Relaxed structures: MgHgZn2S4

In MgHgZn2S4, one Hg atom in 4 was replaced by Cu or In. All runs used one cell of 32 atoms, in which the atoms and the lattice relaxed.

MgHgZn2S4 (I-42m), relaxed in r2SCAN+rVV10:
{"group": "I-42m", "cell": {"a": 5.521, "c": 11.299}, "sites": [["Hg", "2b", 0, 0, 0.5], ["Mg", "2a", 0, 0, 0], ["S", "8i", 0.2406, 0.2406, 0.8642], ["Zn", "4d", 0, 0.5, 0.25]]}

Cu substituting for Hg in MgHgZn2S4 (I-42m), 1 in 4, spin-polarized, relaxed in r2SCAN:
{"group": "I-4m2", "cell": {"a": 7.761, "c": 22.608}, "sites": [["Cu", "2b", 0, 0, 0.5], ["Hg", "2a", 0, 0, 0], ["Hg", "2c", 0, 0.5, 0.25], ["Hg", "2d", 0, 0.5, 0.75], ["Mg", "4e", 0, 0, 0.2465], ["Mg", "4f", 0, 0.5, 0.0007], ["S", "8i", 0, 0.2374, 0.683], ["S", "8i", 0, 0.2387, 0.4382], ["S", "8i", 0, 0.2454, 0.1792], ["S", "8i", 0, 0.2604, 0.932], ["Zn", "16j", 0.2439, 0.2459, 0.3772]]}

Cu substituting for Hg in MgHgZn2S4 (I-42m), 1 in 4, spin-polarized, relaxed in PBEsol:
{"group": "I-4m2", "cell": {"a": 7.703, "c": 22.537}, "sites": [["Cu", "2b", 0, 0, 0.5], ["Hg", "2a", 0, 0, 0], ["Hg", "2c", 0, 0.5, 0.25], ["Hg", "2d", 0, 0.5, 0.75], ["Mg", "4e", 0, 0, 0.2464], ["Mg", "4f", 0, 0.5, 0.0011], ["S", "8i", 0, 0.2361, 0.4382], ["S", "8i", 0, 0.2387, 0.6828], ["S", "8i", 0, 0.2471, 0.179], ["S", "8i", 0, 0.2592, 0.9319], ["Zn", "16j", 0.2435, 0.2458, 0.3773]]}

Cu substituting for Hg in MgHgZn2S4 (I-42m), 1 in 4, spin-polarized, relaxed in r2SCAN+rVV10:
{"group": "I-4m2", "cell": {"a": 7.736, "c": 22.501}, "sites": [["Cu", "2b", 0, 0, 0.5], ["Hg", "2a", 0, 0, 0], ["Hg", "2c", 0, 0.5, 0.25], ["Hg", "2d", 0, 0.5, 0.75], ["Mg", "4e", 0, 0, 0.2462], ["Mg", "4f", 0, 0.5, 0.001], ["S", "8i", 0, 0.2371, 0.6831], ["S", "8i", 0, 0.2382, 0.4382], ["S", "8i", 0, 0.2457, 0.1791], ["S", "8i", 0, 0.2607, 0.932], ["Zn", "16j", 0.2439, 0.2455, 0.3772]]}

Cu substituting for Hg in MgHgZn2S4 (I-42m), 1 in 4, spin-polarized, relaxed in HSE06:
{"group": "I-4m2", "cell": {"a": 7.805, "c": 22.632}, "sites": [["Cu", "2b", 0, 0, 0.5], ["Hg", "2a", 0, 0, 0], ["Hg", "2c", 0, 0.5, 0.25], ["Hg", "2d", 0, 0.5, 0.75], ["Mg", "4e", 0, 0, 0.2468], ["Mg", "4f", 0, 0.5, 0.0006], ["S", "8i", 0, 0.2383, 0.6836], ["S", "8i", 0, 0.2398, 0.4378], ["S", "8i", 0, 0.2456, 0.1801], ["S", "8i", 0, 0.2597, 0.9327], ["Zn", "16j", 0.2452, 0.246, 0.3768]]}

In substituting for Hg in MgHgZn2S4 (I-42m), 1 in 4, relaxed in r2SCAN:
{"group": "I-4m2", "cell": {"a": 7.872, "c": 22.755}, "sites": [["Hg", "2a", 0, 0, 0], ["Hg", "2c", 0, 0.5, 0.25], ["Hg", "2d", 0, 0.5, 0.75], ["In", "2b", 0, 0, 0.5], ["Mg", "4e", 0, 0, 0.2515], ["Mg", "4f", 0, 0.5, 0.5002], ["S", "8i", 0, 0.2385, 0.1833], ["S", "8i", 0, 0.2418, 0.6816], ["S", "8i", 0, 0.2591, 0.9322], ["S", "8i", 0, 0.2644, 0.4305], ["Zn", "16j", 0.2476, 0.248, 0.8741]]}

In substituting for Hg in MgHgZn2S4 (I-42m), 1 in 4, relaxed in PBEsol:
{"group": "I-4m2", "cell": {"a": 7.818, "c": 22.68}, "sites": [["Hg", "2a", 0, 0, 0], ["Hg", "2c", 0, 0.5, 0.25], ["Hg", "2d", 0, 0.5, 0.75], ["In", "2b", 0, 0, 0.5], ["Mg", "4e", 0, 0, 0.2514], ["Mg", "4f", 0, 0.5, 0.5004], ["S", "8i", 0, 0.2402, 0.183], ["S", "8i", 0, 0.2432, 0.6815], ["S", "8i", 0, 0.2575, 0.932], ["S", "8i", 0, 0.2622, 0.4306], ["Zn", "16j", 0.2473, 0.2483, 0.8741]]}

In substituting for Hg in MgHgZn2S4 (I-42m), 1 in 4, relaxed in r2SCAN+rVV10:
{"group": "I-4m2", "cell": {"a": 7.838, "c": 22.687}, "sites": [["Hg", "2a", 0, 0, 0], ["Hg", "2c", 0, 0.5, 0.25], ["Hg", "2d", 0, 0.5, 0.75], ["In", "2b", 0, 0, 0.5], ["Mg", "4e", 0, 0, 0.2516], ["Mg", "4f", 0, 0.5, 0.5003], ["S", "8i", 0, 0.2383, 0.1833], ["S", "8i", 0, 0.2419, 0.6815], ["S", "8i", 0, 0.2591, 0.9321], ["S", "8i", 0, 0.2645, 0.4305], ["Zn", "16j", 0.2475, 0.2479, 0.8741]]}
